Relaxed structures: ZrNbSe2Te2

One point defect at a time was put into ZrNbSe2Te2: Se vacancy; Te vacancy. The perfect cell has 24 atoms. Its lattice was held, and the atoms relaxed.

A neutral Se vacancy in ZrNbSe2Te2 (P2/m), 24-atom cell, relaxed in r2SCAN+D3(BJ):
23
Lattice="-6.325 0 6.4778 6.563 0 6.7162 -6.444 7.3918 -0.1192" pbc="T T T"
Se -4.213 3.755 1.532
Te -1.233 1.897 1.848
Te -5.188 1.802 4.63
Te -5.122 5.562 4.685
Se -2.167 0 4.788
Te 1.322 1.829 4.804
Se -1.929 3.504 4.941
Se 4.182 0 5.396
Zr -0.24 0 6.41
Nb -2.92 5.117 6.406
Nb -9.61 5.726 6.444
Nb 3.524 2.275 6.526
Zr -6.181 3.735 6.53
Nb -3.166 1.666 6.563
Zr 0.263 3.657 6.649
Zr 6.475 0 6.742
Se -4.094 3.637 8.129
Se -4.267 0 8.161
Te -7.429 5.602 8.326
Te -0.985 1.79 8.445
Te -1.114 5.495 8.445
Te -5.069 5.589 11.227
Se -1.81 3.888 11.538

A neutral Se vacancy in ZrNbSe2Te2 (P2/m), 24-atom cell, relaxed in rVV10:
23
Lattice="-6.3858 0 6.5192 6.6343 0 6.7672 -6.51 7.4768 -0.124" pbc="T T T"
Se -4.26 3.79 1.571
Te -1.241 1.909 1.878
Te -5.239 1.83 4.628
Te -5.174 5.631 4.7
Se -2.195 0 4.803
Te 1.336 1.846 4.824
Se -1.942 3.546 4.956
Se 4.243 0 5.406
Zr -0.25 0 6.46
Nb -2.941 5.179 6.451
Nb -9.719 5.779 6.483
Nb -3.209 1.698 6.607
Nb 3.569 2.298 6.575
Zr -6.236 3.778 6.574
Zr 0.274 3.699 6.698
Zr 6.567 0 6.783
Se -4.303 0 8.241
Se -4.136 3.687 8.215
Te -7.504 5.664 8.404
Te -0.994 1.812 8.528
Te -1.117 5.567 8.521
Te -5.115 5.647 11.272
Se -1.818 3.931 11.599

A neutral Te vacancy in ZrNbSe2Te2 (P2/m), 24-atom cell, relaxed in r2SCAN+D3(BJ):
23
Lattice="-6.325 0 6.4778 6.563 0 6.7162 -6.444 7.3918 -0.1192" pbc="T T T"
Zr -0.148 0.199 0.151
Se -4.273 3.776 1.3
Te -1.265 1.93 1.875
Te -5.1 5.544 4.523
Te -5.211 1.759 4.561
Te 1.233 1.937 4.68
Se -8.511 7.371 4.918
Se -1.988 3.705 5.011
Se -1.988 7.382 5.011
Zr -6.222 3.739 6.406
Zr -6.222 7.349 6.406
Nb -3.299 2.013 6.518
Nb -9.067 5.544 6.528
Nb -3.13 5.544 6.518
Nb 3.145 1.683 6.638
Zr -0.029 3.497 6.748
Se -10.598 7.312 7.778
Se -4.198 3.744 8.145
Se -4.198 7.344 8.145
Te -1.026 5.544 8.446
Te -1.146 1.766 8.472
Te -7.251 5.544 8.46
Se -1.948 3.717 11.634

A neutral Te vacancy in ZrNbSe2Te2 (P2/m), 24-atom cell, relaxed in rVV10:
23
Lattice="-6.3858 0 6.5192 6.6343 0 6.7672 -6.51 7.4768 -0.124" pbc="T T T"
Zr -0.159 0.217 0.144
Se -4.326 3.822 1.33
Te -1.277 1.962 1.909
Te -5.143 5.608 4.52
Te -5.256 1.791 4.566
Te 1.254 1.948 4.69
Se -8.595 7.449 4.925
Se -2.005 3.744 5.02
Se -2.005 7.471 5.02
Zr -6.271 3.796 6.445
Zr -6.271 7.419 6.445
Nb -3.33 2.017 6.569
Nb -9.159 5.608 6.57
Nb -3.149 5.608 6.562
Nb 3.18 1.722 6.693
Zr -0.034 3.522 6.788
Se -10.712 7.394 7.849
Se -4.234 3.782 8.221
Se -4.234 7.433 8.221
Te -7.331 5.608 8.545
Te -1.025 5.608 8.516
Te -1.153 1.777 8.552
Se -1.961 3.766 11.692
